Relaxed structures: HfZrSnTe6

Biaxial strain was applied to HfZrSnTe6 in the (11-20) plane. Positive strain is tensile. The atoms and the rest of the lattice relaxed, so that the only stress is the imposed one.

HfZrSnTe6 (P3m1), -0.8% biaxial strain in the (11-20) plane, relaxed in r2SCAN+rVV10 (VASP):
{"group": "Cm", "cell": {"a": 6.921, "b": 4.044, "c": 20.179, "beta": 90.0}, "sites": [["Hf", "2a", 0.0006, 0, 0.3319], ["Sn", "2a", 0.4997, 0.5, 0.667], ["Te", "2a", 0.1653, 0.5, 0.9139], ["Te", "2a", 0.1655, 0.5, 0.5787], ["Te", "2a", 0.1664, 0.5, 0.2465], ["Te", "2a", 0.3339, 0, 0.7553], ["Te", "2a", 0.3339, 0, 0.0882], ["Te", "2a", 0.335, 0, 0.4173], ["Zr", "2a", 0.4997, 0.5, 0.001]]}

HfZrSnTe6 (P3m1), -0.8% biaxial strain in the (11-20) plane, relaxed in rev-vdW-DF2 (VASP):
{"group": "Cm", "cell": {"a": 6.873, "b": 4.017, "c": 19.888, "beta": 90.0}, "sites": [["Hf", "2a", 0.0002, 0, 0.3314], ["Sn", "2a", 0.4999, 0.5, 0.6673], ["Te", "2a", 0.1653, 0.5, 0.9119], ["Te", "2a", 0.1658, 0.5, 0.5751], ["Te", "2a", 0.166, 0.5, 0.2435], ["Te", "2a", 0.3341, 0, 0.0908], ["Te", "2a", 0.3341, 0, 0.7595], ["Te", "2a", 0.3347, 0, 0.4193], ["Zr", "2a", 0.4998, 0.5, 0.0013]]}

HfZrSnTe6 (P3m1), +0.8% biaxial strain in the (11-20) plane, relaxed in r2SCAN+rVV10 (VASP):
{"group": "Cm", "cell": {"a": 7.033, "b": 4.015, "c": 20.505, "beta": 90.0}, "sites": [["Hf", "2a", 0.0003, 0, 0.6683], ["Sn", "2a", 0.0002, 0, 0.3328], ["Te", "2a", 0.167, 0.5, 0.9132], ["Te", "2a", 0.1677, 0.5, 0.246], ["Te", "2a", 0.168, 0.5, 0.5845], ["Te", "2a", 0.3318, 0, 0.0844], ["Te", "2a", 0.3326, 0, 0.4197], ["Te", "2a", 0.3329, 0, 0.7522], ["Zr", "2a", 0.4995, 0.5, 0.9989]]}

HfZrSnTe6 (P3m1), +0.8% biaxial strain in the (11-20) plane, relaxed in rev-vdW-DF2 (VASP):
{"group": "Cm", "cell": {"a": 6.984, "b": 3.985, "c": 20.209, "beta": 90.0}, "sites": [["Hf", "2a", 0.0005, 0, 0.669], ["Sn", "2a", 0.4998, 0.5, 0.3325], ["Te", "2a", 0.1673, 0.5, 0.2418], ["Te", "2a", 0.1673, 0.5, 0.9105], ["Te", "2a", 0.1682, 0.5, 0.5826], ["Te", "2a", 0.332, 0, 0.0864], ["Te", "2a", 0.3323, 0, 0.4234], ["Te", "2a", 0.3329, 0, 0.7554], ["Zr", "2a", 0.4997, 0.5, 0.9985]]}

HfZrSnTe6 (P3m1), +1.6% biaxial strain in the (11-20) plane, relaxed in r2SCAN+rVV10 (VASP):
{"group": "Cm", "cell": {"a": 7.089, "b": 4.002, "c": 20.667, "beta": 90.0}, "sites": [["Hf", "2a", 0.0013, 0, 0.6685], ["Sn", "2a", 0.4998, 0.5, 0.3328], ["Te", "2a", 0.1673, 0.5, 0.9138], ["Te", "2a", 0.1681, 0.5, 0.2467], ["Te", "2a", 0.1698, 0.5, 0.5854], ["Te", "2a", 0.3304, 0, 0.0835], ["Te", "2a", 0.3314, 0, 0.4189], ["Te", "2a", 0.333, 0, 0.7516], ["Zr", "2a", 0.499, 0.5, 0.9987]]}

HfZrSnTe6 (P3m1), +1.6% biaxial strain in the (11-20) plane, relaxed in rev-vdW-DF2 (VASP):
{"group": "Cm", "cell": {"a": 7.039, "b": 3.97, "c": 20.369, "beta": 90.0}, "sites": [["Hf", "2a", 0.001, 0, 0.6692], ["Sn", "2a", 0.5, 0.5, 0.3325], ["Te", "2a", 0.1676, 0.5, 0.9111], ["Te", "2a", 0.1683, 0.5, 0.2425], ["Te", "2a", 0.1697, 0.5, 0.5836], ["Te", "2a", 0.3302, 0, 0.0854], ["Te", "2a", 0.3317, 0, 0.4226], ["Te", "2a", 0.3325, 0, 0.7549], ["Zr", "2a", 0.4991, 0.5, 0.9983]]}

HfZrSnTe6 (P3m1), +1.6% biaxial strain in the (11-20) plane, other dimensions held, relaxed in r2SCAN+rVV10 (VASP):
{"group": "Cm", "cell": {"a": 7.089, "b": 4.028, "c": 20.667, "beta": 90.0}, "sites": [["Hf", "2a", 0.0009, 0, 0.6684], ["Sn", "2a", 0.4992, 0.5, 0.3327], ["Te", "2a", 0.1671, 0.5, 0.2469], ["Te", "2a", 0.1678, 0.5, 0.9142], ["Te", "2a", 0.1689, 0.5, 0.5856], ["Te", "2a", 0.3313, 0, 0.4186], ["Te", "2a", 0.3318, 0, 0.0834], ["Te", "2a", 0.3331, 0, 0.7513], ["Zr", "2a", 0.4999, 0.5, 0.9989]]}

HfZrSnTe6 (P3m1), +1.6% biaxial strain in the (11-20) plane, other dimensions held, relaxed in rev-vdW-DF2 (VASP):
{"group": "Cm", "cell": {"a": 7.039, "b": 4.0, "c": 20.369, "beta": 90.0}, "sites": [["Hf", "2a", 0.0004, 0, 0.6691], ["Sn", "2a", 0.0002, 0, 0.3324], ["Te", "2a", 0.1673, 0.5, 0.9115], ["Te", "2a", 0.168, 0.5, 0.2427], ["Te", "2a", 0.1685, 0.5, 0.5838], ["Te", "2a", 0.3313, 0, 0.0853], ["Te", "2a", 0.3323, 0, 0.4222], ["Te", "2a", 0.3325, 0, 0.7545], ["Zr", "2a", 0.4994, 0.5, 0.9985]]}
